Relaxed structures: Sc5SbTe5

One point defect at a time was put into Sc5SbTe5: Te-on-Sc antisite (site 2 of 3); Sb-on-Te antisite (site 2 of 3); Te vacancy (site 3 of 3). The perfect cell has 33 atoms. Its lattice was held, and the atoms relaxed.

A neutral Te-on-Sc antisite (site 2 of 3) in Sc5SbTe5 (P-1), 33-atom cell, relaxed in r2SCAN:
33
Lattice="-3.9285 -2.9397 -7.8471 2.6118 5.8793 -7.8451 6.5403 -8.819 0.002" pbc="T T T"
Sc 2.695 -2.972 -14.409
Sc 0.072 0.434 -13.167
Te 5.221 -5.88 -12.396
Te 3.933 -2.675 -11.819
Sc 1.299 2.959 -10.867
Te 1.452 -5.894 -10.522
Sc 1.397 -2.937 -10.475
Te 1.348 0.038 -10.529
Te -1.281 -2.933 -9.449
Sc 5.147 -2.939 -9.259
Sc -1.25 -0.05 -9.178
Te 5.323 0.004 -9.198
Te 5.321 -5.884 -9.032
Sb 2.71 -8.847 -7.86
Sb 2.575 -2.92 -7.852
Sc 2.674 0.013 -7.865
Sb 2.692 2.98 -7.939
Sc 2.665 -5.841 -7.841
Sc -3.605 -2.952 -7.531
Te 6.49 -2.934 -6.697
Te 0.124 -6.015 -6.588
Te 0.114 0.14 -6.623
Sc 6.687 -5.835 -6.488
Te -1.053 -2.93 -5.995
Sc 4.016 -9.247 -5.254
Sc 3.865 -2.942 -5.261
Te 4.013 0.038 -5.286
Te 4.028 -5.926 -5.233
Te 1.364 2.702 -3.919
Te 1.5 -3.027 -3.832
Sc 5.383 -5.932 -2.667
Te 5.245 -8.86 -2.608
Sc 2.721 -2.884 -1.326

A neutral Te-on-Sc antisite (site 2 of 3) in Sc5SbTe5 (P-1), 33-atom cell, relaxed in PBEsol:
33
Lattice="-3.8621 -2.8976 -7.7166 2.5651 5.7952 -7.7133 6.4273 -8.693 0.0032" pbc="T T T"
Sc 2.607 -2.917 -14.201
Sc 0.056 0.375 -12.96
Te 5.116 -5.802 -12.186
Te 3.871 -2.665 -11.641
Sc 1.267 2.911 -10.653
Te 1.486 -5.808 -10.38
Te 1.372 0.028 -10.384
Sc 1.371 -2.9 -10.307
Te -1.275 -2.895 -9.298
Sc 5.038 -2.892 -9.079
Te 5.196 0.011 -9.108
Sc -1.196 -0.041 -9.001
Te 5.229 -5.8 -8.908
Sc 2.627 0.006 -7.75
Sb 2.633 2.93 -7.843
Sb 2.664 -8.711 -7.719
Sc 2.624 -5.762 -7.722
Sb 2.462 -2.882 -7.681
Sc -3.578 -2.906 -7.446
Te 6.395 -2.887 -6.556
Te 0.134 0.108 -6.45
Te 0.141 -5.894 -6.431
Sc 6.559 -5.756 -6.37
Te -1.036 -2.89 -5.918
Sc 3.827 -2.901 -5.168
Te 3.898 0.065 -5.181
Sc 3.951 -9.072 -5.148
Te 3.918 -5.87 -5.128
Te 1.461 -2.955 -3.787
Te 1.363 2.662 -3.844
Sc 5.282 -5.83 -2.612
Te 5.191 -8.726 -2.527
Sc 2.713 -2.856 -1.297

A neutral Sb-on-Te antisite (site 2 of 3) in Sc5SbTe5 (P-1), 33-atom cell, relaxed in r2SCAN:
33
Lattice="-3.9285 -2.9397 -7.8471 2.6118 5.8793 -7.8451 6.5403 -8.819 0.002" pbc="T T T"
Sc 2.653 -2.939 -14.357
Sc -0.049 0.069 -13.097
Sb -0.032 2.94 -13.049
Te 3.916 -2.929 -11.764
Te 1.308 -5.881 -10.475
Sc 1.36 -2.939 -10.453
Te 1.303 -0.002 -10.472
Sc 1.335 2.943 -10.513
Te 5.24 -5.879 -9.157
Te -1.293 -2.939 -9.174
Sc 5.17 -2.941 -9.168
Sc -1.366 0.001 -9.178
Te 5.244 0 -9.159
Sb 2.604 2.938 -7.864
Sb 2.613 -8.818 -7.839
Sc 2.621 -5.877 -7.842
Sc -3.885 -2.943 -7.795
Sb 2.595 -2.939 -7.837
Sc 2.618 0.001 -7.846
Te -0.011 -5.885 -6.542
Sc 6.582 -5.881 -6.514
Sc -0.001 -2.939 -6.502
Te 6.52 -2.94 -6.532
Te -0.009 0.005 -6.539
Sc 3.888 -8.888 -5.232
Te 3.921 -5.892 -5.213
Sc 3.875 -2.94 -5.246
Te 3.92 0.012 -5.218
Te 1.318 -2.94 -3.928
Te 1.303 2.93 -3.923
Te 5.232 -8.816 -2.603
Sc 5.288 -5.884 -2.602
Sc 2.566 -2.94 -1.334

A neutral Sb-on-Te antisite (site 2 of 3) in Sc5SbTe5 (P-1), 33-atom cell, relaxed in PBEsol:
33
Lattice="-3.8621 -2.8976 -7.7166 2.5651 5.7952 -7.7133 6.4273 -8.693 0.0032" pbc="T T T"
Sc 2.565 -2.896 -14.132
Sc -0.039 0.055 -12.876
Sb -0.095 2.897 -12.806
Te 3.848 -2.891 -11.567
Te 1.337 -5.796 -10.32
Sc 1.323 -2.896 -10.283
Te 1.33 -0.001 -10.32
Sc 1.303 2.9 -10.329
Te 5.122 -5.795 -9.054
Te -1.298 -2.897 -9.067
Te 5.126 -0.001 -9.054
Sc 5.115 -2.899 -8.994
Sc -1.307 0.001 -9.009
Sb 2.567 -8.692 -7.706
Sc 2.575 -5.795 -7.711
Sc -3.826 -2.9 -7.677
Sb 2.546 -2.898 -7.703
Sc 2.57 0.002 -7.717
Sb 2.558 2.896 -7.731
Te 0.015 -5.799 -6.384
Sc 6.428 -5.798 -6.421
Sc -0.039 -2.898 -6.408
Te 6.437 -2.898 -6.372
Te 0.016 0.003 -6.382
Sc 3.821 -2.898 -5.153
Sc 3.832 -8.748 -5.14
Te 3.799 -5.808 -5.103
Te 3.797 0.012 -5.109
Te 1.294 -2.898 -3.863
Te 1.282 2.892 -3.859
Te 5.193 -8.691 -2.58
Sc 5.187 -5.799 -2.56
Sc 2.56 -2.898 -1.298

A neutral Te vacancy (site 3 of 3) in Sc5SbTe5 (P-1), 33-atom cell, relaxed in r2SCAN:
32
Lattice="-3.9285 -2.9397 -7.8471 2.6118 5.8793 -7.8451 6.5403 -8.819 0.002" pbc="T T T"
Sc 2.658 -2.959 -14.36
Sc -0.059 0 -13.111
Te -0.019 2.94 -13.036
Te 3.913 -8.785 -11.782
Te 3.927 -2.994 -11.749
Te 1.321 -5.879 -10.463
Te 1.275 0.025 -10.466
Sc 1.433 2.942 -10.489
Sc 1.363 -2.943 -10.428
Te -1.305 -2.926 -9.161
Sc 5.177 -2.923 -9.159
Sc -1.364 -0.016 -9.186
Te 5.239 -0.014 -9.157
Sb 2.627 -8.799 -7.853
Sb 2.585 2.94 -7.856
Sc 2.563 -5.876 -7.815
Sb 2.626 -2.956 -7.839
Sc -3.918 -2.942 -7.836
Sc 2.613 0.002 -7.839
Te -0.026 0.019 -6.55
Te -0.008 -5.88 -6.517
Sc 6.564 -5.878 -6.534
Te 6.528 -2.955 -6.539
Sc 0.043 -2.92 -6.521
Sc 3.87 -8.821 -5.246
Te 3.926 -5.881 -5.228
Sc 3.888 -2.939 -5.241
Te 3.921 0.001 -5.208
Te 1.327 -2.933 -3.921
Te 5.203 -8.842 -2.61
Sc 5.287 -5.876 -2.598
Sc 2.563 -2.94 -1.305

A neutral Te vacancy (site 3 of 3) in Sc5SbTe5 (P-1), 33-atom cell, relaxed in PBEsol:
32
Lattice="-3.8621 -2.8976 -7.7166 2.5651 5.7952 -7.7133 6.4273 -8.693 0.0032" pbc="T T T"
Sc -1.289 2.895 -15.418
Sc 2.568 -2.913 -14.137
Sc -0.036 0 -12.89
Te -0.083 2.897 -12.796
Te 3.855 -2.933 -11.557
Te 1.35 -5.795 -10.312
Sc 1.326 -2.902 -10.258
Te 1.309 0.016 -10.315
Sc 1.37 2.899 -10.311
Te -1.311 -2.88 -9.058
Te 5.12 -0.019 -9.051
Sc 5.118 -2.895 -8.996
Sc -1.31 -0.004 -9.033
Sb 2.581 -8.675 -7.719
Sc 2.539 -5.791 -7.698
Sb 2.575 -2.91 -7.705
Sc 2.565 0.004 -7.71
Sb 2.541 2.898 -7.723
Te 0.03 -5.796 -6.37
Sc 6.411 -5.793 -6.437
Sc -0.004 -2.882 -6.428
Te 6.44 -2.908 -6.376
Te -0.002 0.014 -6.399
Sc 3.82 -8.694 -5.152
Te 3.802 -5.797 -5.111
Sc 3.828 -2.899 -5.146
Te 3.798 0 -5.099
Te 7.704 -5.78 -3.879
Te 1.291 -2.891 -3.851
Te 5.167 -8.708 -2.586
Sc 5.184 -5.789 -2.553
Sc 2.556 -2.898 -1.271
